Crystal record: HfSnPtSe3S3 (P1)

This crystal was derived from HfSnPtS6 (P312; itself made from SnS2 by substitution) by replacing 50% of the S by Se in an ordered pattern.

Structure relaxed by r2SCAN+rVV10 in our DFT code. Also run on that structure: the hybrid HSE06 (our DFT code). Relaxed separately: rVV10 (our DFT code).

Computing times, on virtual CPUs of a shared AMD EPYC server
Method | k-points | One run
r2SCAN+rVV10 (our DFT code) | 5×5×4 | 3 min on 1 CPU
r2SCAN+rVV10 (VASP) | 5×5×4 | not given
rVV10 (our DFT code) | 5×5×4 | 2.3 min on 1 CPU
r2SCAN (VASP) | 5×5×4 | not given
HSE06 (our DFT code) | 3×3×2 | 78 s on 1 CPU
r2SCANh (our DFT code) | 3×3×2 | 84 s on 1 CPU
One run is the wall time to compute the 9-atom cell from scratch, at fixed geometry with those k-points, plus any analysis of its bands, orbitals and charges, which differs between methods.

Spin-orbit coupling is left out of the properties listed below, though the crystal holds Pt. The formation energy's elemental references include the S8 molecule.

data_HfSnPtSe3S3
_symmetry_space_group_name_H-M 'P1'
_symmetry_Int_Tables_number 1
_cell_length_a 6.165
_cell_length_b 6.303
_cell_length_c 6.307
_cell_angle_alpha 119.17
_cell_angle_beta 92.93
_cell_angle_gamma 91.95
loop_
_atom_site_label
_atom_site_fract_x
_atom_site_fract_y
_atom_site_fract_z
Se1 0.7393 0.6526 0.9956
Se2 0.2558 0.6812 0.6636
Se3 0.7531 0.3354 0.3056
S1 0.2163 0.3719 0.0394
S2 0.785 0.9607 0.6316
S3 0.2387 0.0042 0.3579
Sn1 0.9955 0.3289 0.6661
Hf1 0.0159 0.9921 0.0096
Pt1 0.0005 0.673 0.3306

Method | Band gap (eV) | Formation energy (eV/atom) | Volume per atom (Å³) | Bulk modulus (GPa)
r2SCAN+rVV10 | 1.24 | −0.837 | 23.69 | n/a
HSE06 | 1.69 | n/a | n/a | n/a
rVV10 | 0.55 | −0.703 | 24.16 | 34

In r2SCAN+rVV10 the valence edge is mainly Se p and S p. Local-orbital vdW-DF in the program SIESTA disagrees on the volume per atom, giving 26.29 Å³. BEEF-vdW in the program VASP disagrees on the volume per atom, giving 26.09 Å³.

At 0 K, r2SCAN+rVV10 finds no imaginary vibration at the zone centre.